Relaxed structures: Sr2Mg2Au2Si3Ge

In Sr2Mg2Au2Si3Ge, every Au atom was replaced by Zn, Ag or Pt. Each began in the structure of Sr2Mg2Au2Si3Ge, and the atoms and the lattice relaxed within its symmetry.

Sr2Mg2Au2Si3Ge (C2), relaxed in OFR2 (VASP):
{"group": "C2", "cell": {"a": 6.105, "b": 10.92, "c": 6.104, "beta": 90.61}, "sites": [["Au", "4c", 0.2398, 0.7464, 0.2613], ["Ge", "2a", 0, 0.3931, 0], ["Mg", "4c", 0.2468, 0.2504, 0.2513], ["Si", "2a", 0, 0.6142, 0], ["Si", "2b", 0, 0.1084, 0.5], ["Si", "2b", 0, 0.8919, 0.5], ["Sr", "2a", 0, 0.9994, 0], ["Sr", "2b", 0, 0.4995, 0.5]]}

Sr2Mg2Au2Si3Ge (C2), relaxed in HSE03 (our DFT code):
{"group": "C2", "cell": {"a": 6.164, "b": 10.975, "c": 6.163, "beta": 90.56}, "sites": [["Au", "4c", 0.2397, 0.7464, 0.2609], ["Ge", "2a", 0, 0.3931, 0], ["Mg", "4c", 0.248, 0.2503, 0.2521], ["Si", "2a", 0, 0.6134, 0], ["Si", "2b", 0, 0.108, 0.5], ["Si", "2b", 0, 0.8929, 0.5], ["Sr", "2a", 0, 0.9999, 0], ["Sr", "2b", 0, 0.4994, 0.5]]}

Sr2Mg2Au2Si3Ge (C2), relaxed in HSE06 (our DFT code):
{"group": "C2", "cell": {"a": 6.159, "b": 10.964, "c": 6.158, "beta": 90.55}, "sites": [["Au", "4c", 0.2398, 0.7465, 0.2607], ["Ge", "2a", 0, 0.393, 0], ["Mg", "4c", 0.248, 0.2503, 0.252], ["Si", "2a", 0, 0.6132, 0], ["Si", "2b", 0, 0.108, 0.5], ["Si", "2b", 0, 0.8929, 0.5], ["Sr", "2a", 0, 0.9999, 0], ["Sr", "2b", 0, 0.4994, 0.5]]}

Sr2Mg2Au2Si3Ge (C2), relaxed in WC (SIESTA):
{"group": "C2", "cell": {"a": 6.123, "b": 10.982, "c": 6.126, "beta": 90.55}, "sites": [["Au", "4c", 0.2413, 0.7463, 0.26], ["Ge", "2a", 0, 0.3938, 0], ["Mg", "4c", 0.2464, 0.2502, 0.2511], ["Si", "2a", 0, 0.6145, 0], ["Si", "2b", 0, 0.1077, 0.5], ["Si", "2b", 0, 0.892, 0.5], ["Sr", "2a", 0, 0.9994, 0], ["Sr", "2b", 0, 0.4996, 0.5]]}

Sr2Mg2Zn2Si3Ge (C2), relaxed in PBEsol (our DFT code):
{"group": "C2", "cell": {"a": 6.161, "b": 10.766, "c": 6.159, "beta": 90.38}, "sites": [["Ge", "2a", 0, 0.3883, 0], ["Mg", "4c", 0.2496, 0.2499, 0.252], ["Si", "2a", 0, 0.6165, 0], ["Si", "2b", 0, 0.1115, 0.5], ["Si", "2b", 0, 0.8885, 0.5], ["Sr", "2a", 0, 0.0001, 0], ["Sr", "2b", 0, 0.4989, 0.5], ["Zn", "4c", 0.2441, 0.7482, 0.2549]]}

Sr2Mg2Zn2Si3Ge (C2), relaxed in HSE03 (our DFT code):
{"group": "C2", "cell": {"a": 6.245, "b": 10.858, "c": 6.24, "beta": 90.28}, "sites": [["Ge", "2a", 0, 0.3879, 0], ["Mg", "4c", 0.2497, 0.7499, 0.7479], ["Si", "2a", 0, 0.616, 0], ["Si", "2b", 0, 0.1114, 0.5], ["Si", "2b", 0, 0.8887, 0.5], ["Sr", "2a", 0, 0.0003, 0], ["Sr", "2b", 0, 0.499, 0.5], ["Zn", "4c", 0.2448, 0.7485, 0.254]]}

Sr2Mg2Ag2Si3Ge (C2), relaxed in PBEsol (our DFT code):
{"group": "C2", "cell": {"a": 6.132, "b": 11.018, "c": 6.129, "beta": 90.32}, "sites": [["Ag", "4c", 0.2443, 0.7476, 0.2569], ["Ge", "2a", 0, 0.3929, 0], ["Mg", "4c", 0.249, 0.2501, 0.2517], ["Si", "2a", 0, 0.6114, 0], ["Si", "2b", 0, 0.1071, 0.5], ["Si", "2b", 0, 0.8934, 0.5], ["Sr", "2a", 0, 0.0001, 0], ["Sr", "2b", 0, 0.4998, 0.5]]}

Sr2Mg2Ag2Si3Ge (C2), relaxed in HSE03 (our DFT code):
{"group": "C2", "cell": {"a": 6.214, "b": 11.119, "c": 6.214, "beta": 90.23}, "sites": [["Ag", "4c", 0.2444, 0.7477, 0.2566], ["Ge", "2a", 0, 0.3933, 0], ["Mg", "4c", 0.2499, 0.25, 0.252], ["Si", "2a", 0, 0.6102, 0], ["Si", "2b", 0, 0.1064, 0.5], ["Si", "2b", 0, 0.8946, 0.5], ["Sr", "2a", 0, 0.0005, 0], ["Sr", "2b", 0, 0.4997, 0.5]]}

Sr2Mg2Pt2Si3Ge (C2), relaxed in PBEsol (our DFT code):
{"group": "C2", "cell": {"a": 5.961, "b": 10.822, "c": 5.967, "beta": 91.02}, "sites": [["Ge", "2a", 0, 0.3949, 0], ["Mg", "4c", 0.2405, 0.25, 0.2508], ["Pt", "4c", 0.2399, 0.746, 0.2612], ["Si", "2a", 0, 0.6201, 0], ["Si", "2b", 0, 0.1089, 0.5], ["Si", "2b", 0, 0.8863, 0.5], ["Sr", "2a", 0, 0.9973, 0], ["Sr", "2b", 0, 0.5003, 0.5]]}

Sr2Mg2Pt2Si3Ge (C2), relaxed in OFR2 (VASP):
{"group": "C2", "cell": {"a": 5.973, "b": 10.83, "c": 5.979, "beta": 91.02}, "sites": [["Ge", "2a", 0, 0.3944, 0], ["Mg", "4c", 0.241, 0.2503, 0.2508], ["Pt", "4c", 0.2392, 0.7459, 0.2619], ["Si", "2a", 0, 0.6201, 0], ["Si", "2b", 0, 0.1096, 0.5], ["Si", "2b", 0, 0.8861, 0.5], ["Sr", "2a", 0, 0.9973, 0], ["Sr", "2b", 0, 0.5001, 0.5]]}

Sr2Mg2Pt2Si3Ge (C2), relaxed in HSE03 (our DFT code):
{"group": "C2", "cell": {"a": 6.016, "b": 10.85, "c": 6.026, "beta": 91.09}, "sites": [["Ge", "2a", 0, 0.3952, 0], ["Mg", "4c", 0.2403, 0.2501, 0.2512], ["Pt", "4c", 0.2367, 0.7457, 0.2633], ["Si", "2a", 0, 0.6204, 0], ["Si", "2b", 0, 0.1088, 0.5], ["Si", "2b", 0, 0.8864, 0.5], ["Sr", "2a", 0, 0.9972, 0], ["Sr", "2b", 0, 0.5003, 0.5]]}

Sr2Mg2Pt2Si3Ge (C2), relaxed in HSE06 (our DFT code):
{"group": "C2", "cell": {"a": 6.009, "b": 10.845, "c": 6.021, "beta": 91.07}, "sites": [["Ge", "2a", 0, 0.3953, 0], ["Mg", "4c", 0.2403, 0.2501, 0.2511], ["Pt", "4c", 0.2365, 0.7458, 0.2633], ["Si", "2a", 0, 0.6202, 0], ["Si", "2b", 0, 0.1087, 0.5], ["Si", "2b", 0, 0.8864, 0.5], ["Sr", "2a", 0, 0.9973, 0], ["Sr", "2b", 0, 0.5003, 0.5]]}

Sr2Mg2Pt2Si3Ge (C2), relaxed in WC (SIESTA):
{"group": "C2", "cell": {"a": 5.996, "b": 10.867, "c": 6.001, "beta": 90.98}, "sites": [["Ge", "2a", 0, 0.3952, 0], ["Mg", "4c", 0.2402, 0.2499, 0.251], ["Pt", "4c", 0.2397, 0.746, 0.2614], ["Si", "2a", 0, 0.6203, 0], ["Si", "2b", 0, 0.1084, 0.5], ["Si", "2b", 0, 0.8864, 0.5], ["Sr", "2a", 0, 0.9973, 0], ["Sr", "2b", 0, 0.5007, 0.5]]}

Sr2Mg2Zn2Si3Ge (C2), held on the lattice of Sr2Mg2Au2Si3Ge, relaxed in r2SCAN (our DFT code):
{"group": "C2", "cell": {"a": 6.155, "b": 10.963, "c": 6.155, "beta": 90.7}, "sites": [["Ge", "2a", 0, 0.3889, 0], ["Mg", "4c", 0.2491, 0.25, 0.2516], ["Si", "2a", 0, 0.6165, 0], ["Si", "2b", 0, 0.1113, 0.5], ["Si", "2b", 0, 0.8889, 0.5], ["Sr", "2a", 0, 0.9996, 0], ["Sr", "2b", 0, 0.4987, 0.5], ["Zn", "4c", 0.2442, 0.7481, 0.2546]]}

Sr2Mg2Zn2Si3Ge (C2), held on the lattice of Sr2Mg2Au2Si3Ge, relaxed in PBEsol (our DFT code):
{"group": "C2", "cell": {"a": 6.093, "b": 10.921, "c": 6.093, "beta": 90.62}, "sites": [["Ge", "2a", 0, 0.3897, 0], ["Mg", "4c", 0.2489, 0.2498, 0.252], ["Si", "2a", 0, 0.616, 0], ["Si", "2b", 0, 0.1103, 0.5], ["Si", "2b", 0, 0.8893, 0.5], ["Sr", "2a", 0, 0.9998, 0], ["Sr", "2b", 0, 0.499, 0.5], ["Zn", "4c", 0.2443, 0.7482, 0.2549]]}

Sr2Mg2Zn2Si3Ge (C2), held on the lattice of Sr2Mg2Au2Si3Ge, relaxed in HSE03 (our DFT code):
{"group": "C2", "cell": {"a": 6.164, "b": 10.975, "c": 6.163, "beta": 90.56}, "sites": [["Ge", "2a", 0, 0.389, 0], ["Mg", "4c", 0.2499, 0.2497, 0.2521], ["Si", "2a", 0, 0.6156, 0], ["Si", "2b", 0, 0.1107, 0.5], ["Si", "2b", 0, 0.8894, 0.5], ["Sr", "2a", 0, 0, 0], ["Sr", "2b", 0, 0.499, 0.5], ["Zn", "4c", 0.2452, 0.7485, 0.2539]]}
